Relaxed structures: Ge8SSe7

A uniaxial stress strained Ge8SSe7 along [010]. Positive strain is tensile. Indices refer to the conventional cell of the ordered crystal (Pm). The atoms and the rest of the lattice relaxed, so that the only stress is the imposed one.

Ge8SSe7 (Pm), relaxed in rev-vdW-DF2 (VASP):
{"group": "Pm", "cell": {"a": 8.734, "b": 3.872, "c": 11.013, "beta": 90.15}, "sites": [["Ge", "1a", 0.3051, 0, 0.6234], ["Ge", "1a", 0.4447, 0, 0.1265], ["Ge", "1a", 0.8041, 0, 0.6228], ["Ge", "1a", 0.9492, 0, 0.1312], ["Ge", "1b", 0.0555, 0.5, 0.8733], ["Ge", "1b", 0.1817, 0.5, 0.3745], ["Ge", "1b", 0.5567, 0.5, 0.8761], ["Ge", "1b", 0.695, 0.5, 0.3787], ["S", "1a", 0.0014, 0, 0.3488], ["Se", "1a", 0.2533, 0, 0.854], ["Se", "1a", 0.4967, 0, 0.3571], ["Se", "1a", 0.7546, 0, 0.8544], ["Se", "1b", 0.0023, 0.5, 0.6413], ["Se", "1b", 0.2464, 0.5, 0.1442], ["Se", "1b", 0.5029, 0.5, 0.6451], ["Se", "1b", 0.7504, 0.5, 0.1487]]}

Ge8SSe7 (Pm), -2.4% uniaxial strain along [010], relaxed in rev-vdW-DF2 (VASP):
{"group": "Pm", "cell": {"a": 8.95, "b": 3.779, "c": 10.985, "beta": 90.16}, "sites": [["Ge", "1a", 0.3081, 0, 0.6214], ["Ge", "1a", 0.4414, 0, 0.1241], ["Ge", "1a", 0.8065, 0, 0.6211], ["Ge", "1a", 0.9467, 0, 0.1292], ["Ge", "1b", 0.0583, 0.5, 0.8754], ["Ge", "1b", 0.1787, 0.5, 0.3771], ["Ge", "1b", 0.5596, 0.5, 0.878], ["Ge", "1b", 0.6926, 0.5, 0.38], ["S", "1a", 0.0016, 0, 0.3478], ["Se", "1a", 0.2527, 0, 0.8527], ["Se", "1a", 0.4977, 0, 0.3553], ["Se", "1a", 0.754, 0, 0.8534], ["Se", "1b", 0.0015, 0.5, 0.6426], ["Se", "1b", 0.2467, 0.5, 0.146], ["Se", "1b", 0.5025, 0.5, 0.6461], ["Se", "1b", 0.7515, 0.5, 0.1496]]}

Ge8SSe7 (Pm), -1.2% uniaxial strain along [010], relaxed in rev-vdW-DF2 (VASP):
{"group": "Pm", "cell": {"a": 8.84, "b": 3.825, "c": 10.994, "beta": 90.15}, "sites": [["Ge", "1a", 0.3065, 0, 0.6222], ["Ge", "1a", 0.4432, 0, 0.1252], ["Ge", "1a", 0.8053, 0, 0.6218], ["Ge", "1a", 0.9481, 0, 0.1301], ["Ge", "1b", 0.0567, 0.5, 0.8745], ["Ge", "1b", 0.1805, 0.5, 0.376], ["Ge", "1b", 0.558, 0.5, 0.8772], ["Ge", "1b", 0.6937, 0.5, 0.3796], ["S", "1a", 0.0018, 0, 0.3484], ["Se", "1a", 0.2528, 0, 0.8533], ["Se", "1a", 0.4972, 0, 0.3561], ["Se", "1a", 0.7541, 0, 0.8538], ["Se", "1b", 0.0018, 0.5, 0.6419], ["Se", "1b", 0.2467, 0.5, 0.1451], ["Se", "1b", 0.5025, 0.5, 0.6456], ["Se", "1b", 0.7511, 0.5, 0.1492]]}

Ge8SSe7 (Pm), +1.2% uniaxial strain along [010], relaxed in rev-vdW-DF2 (VASP):
{"group": "Pm", "cell": {"a": 8.623, "b": 3.918, "c": 11.038, "beta": 90.14}, "sites": [["Ge", "1a", 0.303, 0, 0.6251], ["Ge", "1a", 0.447, 0, 0.128], ["Ge", "1a", 0.8026, 0, 0.6243], ["Ge", "1a", 0.9505, 0, 0.1324], ["Ge", "1b", 0.0538, 0.5, 0.8721], ["Ge", "1b", 0.1833, 0.5, 0.3728], ["Ge", "1b", 0.5548, 0.5, 0.8743], ["Ge", "1b", 0.6968, 0.5, 0.3776], ["S", "1a", 0.0011, 0, 0.3492], ["Se", "1a", 0.2537, 0, 0.8552], ["Se", "1a", 0.4964, 0, 0.358], ["Se", "1a", 0.7548, 0, 0.8551], ["Se", "1b", 0.0028, 0.5, 0.6406], ["Se", "1b", 0.2465, 0.5, 0.1433], ["Se", "1b", 0.503, 0.5, 0.6441], ["Se", "1b", 0.7497, 0.5, 0.148]]}

Ge8SSe7 (Pm), +2.4% uniaxial strain along [010], relaxed in rev-vdW-DF2 (VASP):
{"group": "Pm", "cell": {"a": 8.524, "b": 3.965, "c": 11.06, "beta": 90.14}, "sites": [["Ge", "1a", 0.3017, 0, 0.6268], ["Ge", "1a", 0.4482, 0, 0.1292], ["Ge", "1a", 0.8017, 0, 0.6258], ["Ge", "1a", 0.9516, 0, 0.134], ["Ge", "1b", 0.0526, 0.5, 0.8708], ["Ge", "1b", 0.1848, 0.5, 0.3714], ["Ge", "1b", 0.5534, 0.5, 0.8726], ["Ge", "1b", 0.6979, 0.5, 0.3762], ["S", "1a", 0.0008, 0, 0.3501], ["Se", "1a", 0.2543, 0, 0.8563], ["Se", "1a", 0.4957, 0, 0.3587], ["Se", "1a", 0.7553, 0, 0.8558], ["Se", "1b", 0.0036, 0.5, 0.6399], ["Se", "1b", 0.2459, 0.5, 0.1423], ["Se", "1b", 0.5035, 0.5, 0.6431], ["Se", "1b", 0.749, 0.5, 0.1471]]}

Ge8SSe7 (Pm), +2.4% uniaxial strain along [010], other dimensions held, relaxed in rev-vdW-DF2 (VASP):
{"group": "Pm", "cell": {"a": 8.735, "b": 3.965, "c": 11.01, "beta": 90.15}, "sites": [["Ge", "1a", 0.3043, 0, 0.6249], ["Ge", "1a", 0.445, 0, 0.1277], ["Ge", "1a", 0.8042, 0, 0.6239], ["Ge", "1a", 0.9496, 0, 0.133], ["Ge", "1b", 0.0551, 0.5, 0.8722], ["Ge", "1b", 0.1824, 0.5, 0.373], ["Ge", "1b", 0.5564, 0.5, 0.8742], ["Ge", "1b", 0.6949, 0.5, 0.3776], ["S", "1a", 0.0037, 0, 0.3494], ["Se", "1a", 0.2513, 0, 0.8547], ["Se", "1a", 0.4984, 0, 0.3574], ["Se", "1a", 0.7526, 0, 0.8544], ["Se", "1b", 0.0007, 0.5, 0.6411], ["Se", "1b", 0.2482, 0.5, 0.1437], ["Se", "1b", 0.5006, 0.5, 0.6443], ["Se", "1b", 0.7524, 0.5, 0.1484]]}
